Monoclinic LaCuO3 from first principles

The starting structure is a calculated one from the Alexandria database (agm003128153).

Structure relaxed by HSE06 in our DFT code. Also run on that structure: local-orbital PBEsol+U+D3(BJ) (SIESTA; U = 5.5 eV on Cu 3d). Relaxed separately: r2SCAN (our DFT code) and the machine-learned potential SevenNet-0.

Computing times, on virtual CPUs of a shared AMD EPYC server
Method | k-points | One run
HSE06 (our DFT code) | 4×5×3 | 84 s on 4 CPUs
r2SCAN (our DFT code) | 4×5×3 | 2.1 min on 1 CPU
PBEsol+U+D3(BJ) (SIESTA) | 4×5×3 | not given
r2SCAN+D4 (our DFT code) | 4×5×3 | 87 s on 1 CPU
HISS (our DFT code) | 2×3×2 | 2.2 min on 1 CPU
SevenNet-0 | n/a | under 1 s on 1 CPU
One run is the wall time to compute the 20-atom cell from scratch, at fixed geometry with those k-points, plus any analysis of its bands, orbitals and charges, which differs between methods. Semilocal runs correct the energies, forces and stresses of HISS (our DFT code) for a coarse k-mesh, and a single run's time leaves them out.

data_LaCuO3
_symmetry_space_group_name_H-M 'P21/c'
_symmetry_Int_Tables_number 14
_cell_length_a 7.12
_cell_length_b 5.038
_cell_length_c 9.334
_cell_angle_alpha 90
_cell_angle_beta 115.85
_cell_angle_gamma 90
loop_
_atom_site_label
_atom_site_fract_x
_atom_site_fract_y
_atom_site_fract_z
O1 0.1486 0.2206 0.0138
O2 0.6769 0.402 0.0797
O3 0.5195 0.0105 0.1666
Cu1 0.409 0.2832 0.0312
La1 0.2192 0.7689 0.13

La has 6 O at 2.35 to 2.57 Å; Cu has 4 O at 1.80 to 1.86 Å.

Property | Method and value
Band gap (eV) | HSE06 gives 2.75, r2SCAN gives 1.21, PBEsol+U+D3(BJ) gives 1.21
Formation energy (eV/atom) | HSE06 gives −1.943, r2SCAN gives −2.137, SevenNet-0 gives −1.956
Volume per atom (Å³) | HSE06 gives 15.06, r2SCAN gives 14.99, SevenNet-0 gives 15.35
Bulk modulus (GPa) | SevenNet-0 gives 43
Harmonic-mean hole mass (m_e) | r2SCAN gives 2.74
Shear modulus (GPa) | SevenNet-0 gives 25
Debye temperature from elasticity (K) | SevenNet-0 gives 284
Highest TO phonon at Γ (cm⁻¹) | SevenNet-0 gives 597

PBEsol in our DFT code disagrees on the bulk modulus, giving 71 GPa. The hybrid HISS in our DFT code disagrees on the harmonic-mean hole mass, giving 1.93 m_e.

At 0 K, PBEsol in our DFT code finds no imaginary vibration at the zone centre.